Relaxed structures: Ca3AsP2

One point defect at a time was put into Ca3AsP2: P vacancy; As interstitial. The perfect cell has 36 atoms. Its lattice was held, and the atoms relaxed.

A neutral P vacancy in Ca3AsP2 (P-62m), 36-atom cell, spin-polarized, relaxed in r2SCAN:
{"group": "R3", "cell": {"a": 13.378, "c": 17.343}, "sites": [["As", "9b", 0.0002, 0.33, 0.9063], ["As", "9b", 0.0004, 0.3345, 0.7595], ["Ca", "9b", 0.0951, 0.885, 0.1666], ["Ca", "9b", 0.0957, 0.8814, 0.5009], ["Ca", "9b", 0.1005, 0.8732, 0.8265], ["Ca", "9b", 0.2119, 0.4398, 0.3336], ["Ca", "9b", 0.2126, 0.441, 0.0008], ["Ca", "9b", 0.2141, 0.4439, 0.6679], ["P", "3a", 0, 0, 0.0675], ["P", "3a", 0, 0, 0.2681], ["P", "3a", 0, 0, 0.4051], ["P", "3a", 0, 0, 0.6028], ["P", "3a", 0, 0, 0.7446], ["P", "9b", 0.0003, 0.6693, 0.9326], ["P", "9b", 0.0007, 0.6656, 0.732]]}

A neutral P vacancy in Ca3AsP2 (P-62m), 36-atom cell, spin-polarized, relaxed in PBEsol:
{"group": "R3", "cell": {"a": 13.28, "c": 17.016}, "sites": [["As", "9b", 0.0002, 0.3303, 0.9078], ["As", "9b", 0.0004, 0.3345, 0.7579], ["Ca", "9b", 0.096, 0.8848, 0.1668], ["Ca", "9b", 0.0966, 0.8817, 0.5008], ["Ca", "9b", 0.1013, 0.8744, 0.8269], ["Ca", "9b", 0.2134, 0.4403, 0.3335], ["Ca", "9b", 0.2143, 0.4422, 0.0008], ["Ca", "9b", 0.2158, 0.4447, 0.6677], ["P", "3a", 0, 0, 0.0692], ["P", "3a", 0, 0, 0.2661], ["P", "3a", 0, 0, 0.4065], ["P", "3a", 0, 0, 0.6012], ["P", "3a", 0, 0, 0.7441], ["P", "9b", 0.0004, 0.6691, 0.9314], ["P", "9b", 0.0007, 0.6654, 0.7334]]}

A neutral As interstitial in Ca3AsP2 (P-62m), 36-atom cell, relaxed in r2SCAN:
37
Lattice="7.7236 0 5.781 -3.8618 6.6888 5.781 -3.8618 -6.6888 5.781" pbc="T T T"
As -0.063 -0.085 1.797
Ca 2.695 -0.226 3.007
Ca -1.241 2.416 3.036
Ca -1.491 -2.386 3.059
As -0.002 -0.022 4.28
Ca 1.211 -2.347 5.807
Ca 1.501 2.123 5.803
Ca -2.51 0.125 5.858
Ca 5.171 0.163 5.926
Ca -2.666 4.436 5.851
Ca -2.785 -4.57 6.069
P 0.11 4.518 6.918
P 3.889 -2.253 7.044
P -3.914 -2.158 7.075
P -3.933 2.233 7.144
As 0.095 -0.1 7.463
As -0.017 -4.497 7.605
P 3.841 2.229 7.608
Ca -0.447 2.431 8.682
Ca 2.636 -4.257 8.818
Ca -1.448 -2.264 8.767
Ca 2.755 -0.188 8.772
Ca -5 0.031 8.794
Ca 2.467 4.497 8.775
P -3.034 2.639 9.042
P 3.869 2.241 9.895
As 0.08 -0.075 10.004
P 0.024 -4.488 10.064
P -3.813 -2.189 10.467
P 3.819 -2.205 10.596
P -4.308 2.131 10.633
P 0.104 4.484 10.585
Ca -2.463 0.179 11.619
Ca 1.371 2.113 11.642
Ca 1.126 -2.307 11.706
As 0.023 0.047 13.314
As -0.006 0.017 15.822

A neutral As interstitial in Ca3AsP2 (P-62m), 36-atom cell, relaxed in PBEsol:
37
Lattice="7.667 0 5.672 -3.8335 6.6398 5.672 -3.8335 -6.6398 5.672" pbc="T T T"
As -0.073 -0.106 1.745
Ca 2.681 -0.209 2.945
Ca -1.475 -2.382 3.01
Ca -1.245 2.381 2.993
As 0.004 -0.027 4.229
Ca 1.227 -2.346 5.677
Ca 1.497 2.127 5.686
Ca -2.622 4.411 5.741
Ca -2.495 0.111 5.762
Ca 5.121 0.155 5.815
Ca -2.818 -4.522 5.976
P 0.121 4.505 6.791
P 3.862 -2.24 6.926
P -3.895 -2.13 6.978
P -3.88 2.225 7.001
As 0.115 -0.111 7.284
As -0.025 -4.464 7.408
P 3.808 2.214 7.459
Ca -0.446 2.4 8.491
Ca 2.604 -4.231 8.646
Ca -1.411 -2.249 8.595
Ca 2.74 -0.176 8.61
Ca -4.982 0.044 8.623
Ca 2.454 4.463 8.608
P -3 2.587 8.927
As 0.096 -0.076 9.832
P 3.847 2.228 9.756
P 0.035 -4.451 9.899
P -3.782 -2.165 10.23
P 3.79 -2.184 10.387
P 0.109 4.451 10.36
P -4.343 2.108 10.467
Ca -2.447 0.187 11.354
Ca 1.365 2.113 11.423
Ca 1.127 -2.295 11.493
As 0.012 0.052 13.03
As -0.011 0.02 15.544
